Relaxed structures: SrAuP

In SrAuP, every P atom was replaced by As or Bi. Each began in the structure of SrAuP, and the atoms and the lattice relaxed within its symmetry.

SrAuP (P63/mmc), relaxed in r2SCAN (VASP):
{"group": "P6_3/mmc", "cell": {"a": 4.344, "c": 8.504}, "sites": [["Au", "2c", "1/3", "2/3", 0.25], ["P", "2d", "1/3", "2/3", 0.75], ["Sr", "2a", 0, 0, 0]]}

SrAuP (P63/mmc), relaxed in PBEsol (VASP):
{"group": "P6_3/mmc", "cell": {"a": 4.305, "c": 8.408}, "sites": [["Au", "2c", "1/3", "2/3", 0.25], ["P", "2d", "1/3", "2/3", 0.75], ["Sr", "2a", 0, 0, 0]]}

SrAuP (P63/mmc), relaxed in WC (GPAW):
{"group": "P6_3/mmc", "cell": {"a": 4.327, "c": 8.409}, "sites": [["Au", "2c", "1/3", "2/3", 0.25], ["P", "2d", "1/3", "2/3", 0.75], ["Sr", "2a", 0, 0, 0]]}

SrAuP (P63/mmc), relaxed in vdW-DF3-opt2 (Quantum ESPRESSO):
{"group": "P6_3/mmc", "cell": {"a": 4.355, "c": 8.362}, "sites": [["Au", "2c", "1/3", "2/3", 0.25], ["P", "2d", "1/3", "2/3", 0.75], ["Sr", "2a", 0, 0, 0]]}

SrAuP (P63/mmc), relaxed in TPSS (VASP):
{"group": "P6_3/mmc", "cell": {"a": 4.375, "c": 8.433}, "sites": [["Au", "2c", "1/3", "2/3", 0.25], ["P", "2d", "1/3", "2/3", 0.75], ["Sr", "2a", 0, 0, 0]]}

SrAuP (P63/mmc), relaxed in CAM-B3LYP (VASP):
{"group": "P6_3/mmc", "cell": {"a": 4.353, "c": 8.537}, "sites": [["Au", "2c", "1/3", "2/3", 0.25], ["P", "2d", "1/3", "2/3", 0.75], ["Sr", "2a", 0, 0, 0]]}

SrAuAs (P63/mmc), relaxed in r2SCAN (VASP):
{"group": "P6_3/mmc", "cell": {"a": 4.487, "c": 8.537}, "sites": [["As", "2d", "1/3", "2/3", 0.75], ["Au", "2c", "1/3", "2/3", 0.25], ["Sr", "2a", 0, 0, 0]]}

SrAuAs (P63/mmc), relaxed in vdW-DF3-opt2 (Quantum ESPRESSO):
{"group": "P6_3/mmc", "cell": {"a": 4.506, "c": 8.389}, "sites": [["As", "2d", "1/3", "2/3", 0.75], ["Au", "2c", "1/3", "2/3", 0.25], ["Sr", "2a", 0, 0, 0]]}

SrAuAs (P63/mmc), relaxed in TPSS (VASP):
{"group": "P6_3/mmc", "cell": {"a": 4.518, "c": 8.479}, "sites": [["As", "2d", "1/3", "2/3", 0.75], ["Au", "2c", "1/3", "2/3", 0.25], ["Sr", "2a", 0, 0, 0]]}

SrAuBi (P63/mmc), relaxed in WC (GPAW):
{"group": "P6_3/mmc", "cell": {"a": 4.825, "c": 8.672}, "sites": [["Au", "2c", "1/3", "2/3", 0.25], ["Bi", "2d", "1/3", "2/3", 0.75], ["Sr", "2a", 0, 0, 0]]}

SrAuBi (P63/mmc), relaxed in vdW-DF3-opt2 (Quantum ESPRESSO):
{"group": "P6_3/mmc", "cell": {"a": 4.859, "c": 8.626}, "sites": [["Au", "2c", "1/3", "2/3", 0.25], ["Bi", "2d", "1/3", "2/3", 0.75], ["Sr", "2a", 0, 0, 0]]}

SrAuBi (P63/mmc), relaxed in TPSS (VASP):
{"group": "P6_3/mmc", "cell": {"a": 4.88, "c": 8.76}, "sites": [["Au", "2c", "1/3", "2/3", 0.25], ["Bi", "2d", "1/3", "2/3", 0.75], ["Sr", "2a", 0, 0, 0]]}

SrAuAs (P63/mmc), held on the lattice of SrAuP, relaxed in r2SCAN (VASP):
{"group": "P6_3/mmc", "cell": {"a": 4.343, "c": 8.507}, "sites": [["As", "2d", "1/3", "2/3", 0.75], ["Au", "2c", "1/3", "2/3", 0.25], ["Sr", "2a", 0, 0, 0]]}

SrAuAs (P63/mmc), held on the lattice of SrAuP, relaxed in PBEsol (VASP):
{"group": "P6_3/mmc", "cell": {"a": 4.305, "c": 8.408}, "sites": [["As", "2d", "1/3", "2/3", 0.75], ["Au", "2c", "1/3", "2/3", 0.25], ["Sr", "2a", 0, 0, 0]]}

SrAuAs (P63/mmc), held on the lattice of SrAuP, relaxed in vdW-DF3-opt2 (Quantum ESPRESSO):
{"group": "P6_3/mmc", "cell": {"a": 4.355, "c": 8.362}, "sites": [["As", "2d", "1/3", "2/3", 0.75], ["Au", "2c", "1/3", "2/3", 0.25], ["Sr", "2a", 0, 0, 0]]}

SrAuAs (P63/mmc), held on the lattice of SrAuP, relaxed in TPSS (VASP):
{"group": "P6_3/mmc", "cell": {"a": 4.375, "c": 8.433}, "sites": [["As", "2d", "1/3", "2/3", 0.75], ["Au", "2c", "1/3", "2/3", 0.25], ["Sr", "2a", 0, 0, 0]]}
